SrZn4 (I4/mmm)

This crystal was built from SrMg4 (I4/m) by replacing Mg by Zn.

Structure relaxed by r2SCAN in a DFT program. Relaxed separately: the hybrid HSE06.

Computing times, on virtual CPUs of a shared Intel Xeon server
Method | k-points | One run
r2SCAN | 9×9×9 | 56 s on 1 CPU
r2SCAN+rVV10 | 9×9×9 | 45 s on 1 CPU
HSE06 | 7×7×7 | 45 s on 4 CPUs
HSE12 | 7×7×7 | 44 s on 4 CPUs
One run is the wall time to compute the 5-atom cell from scratch, at fixed geometry with those k-points, plus any analysis of its bands, orbitals and charges, which differs between methods.

A machine-learned potential finds that this structure, once disturbed, distorts and gains at least 71 meV per atom. The plasma energy is the unscreened one, from the bands' slopes on the Fermi surface, which was sampled on a fine grid of its own, and not on the k-mesh. It is not the plasmon's energy, which is shifted by transitions between bands. Among metals that have been measured, Drude fits to optical data mostly come within 10% of such values for simple and noble metals. They are up to about 40% lower for transition metals and their compounds, and lower still for strongly correlated ones. The mean over directions is a root mean square. The product ρλ of resistivity and mean free path follows from the Fermi surface alone, which was sampled on a fine grid of its own, and not on the k-mesh. It assumes one mean free path λ for all electrons, and gives neither ρ nor λ by itself. The smaller it is, the less resistivity a thin film's or wire's surfaces add. As a guide to real films it is rough: among metals that have been measured, fits to resistivity against thickness match it for some, and are larger for most, at times tenfold. The mean over directions is a harmonic one. HSE06 tends to make a metal's bands too wide and its moments too large, so a GGA is often nearer to measurement.

The crystal is tetragonal (I4/mmm). Its primitive cell in POSCAR format:
SrZn4
1.0
-3.1289 3.1289 2.4811
3.1289 -3.1289 2.4811
3.1289 3.1289 -2.4811
Zn Sr
4 1
Direct
0.1975 0.5 0.6975
0.8025 0.5 0.3025
0.5 0.1975 0.6975
0.5 0.8025 0.3025
0 0 0

At 0 K, PBEsol in a DFT program finds it unstable against strain, though HSE06 finds no imaginary vibration at the zone centre.

Property | r2SCAN | HSE06
Formation energy (eV/atom) | −0.135 | −0.122
Volume per atom (Å³) | 19.43 | 20.37
Drude plasma energy (mean over directions), in eV | 5.90 | n/a
Resistivity times mean free path, ρλ (mean over directions), in 10⁻¹⁶ Ω m² | 13.5 | n/a

It has no band gap in r2SCAN. It has none in HSE06 or HSE12 either.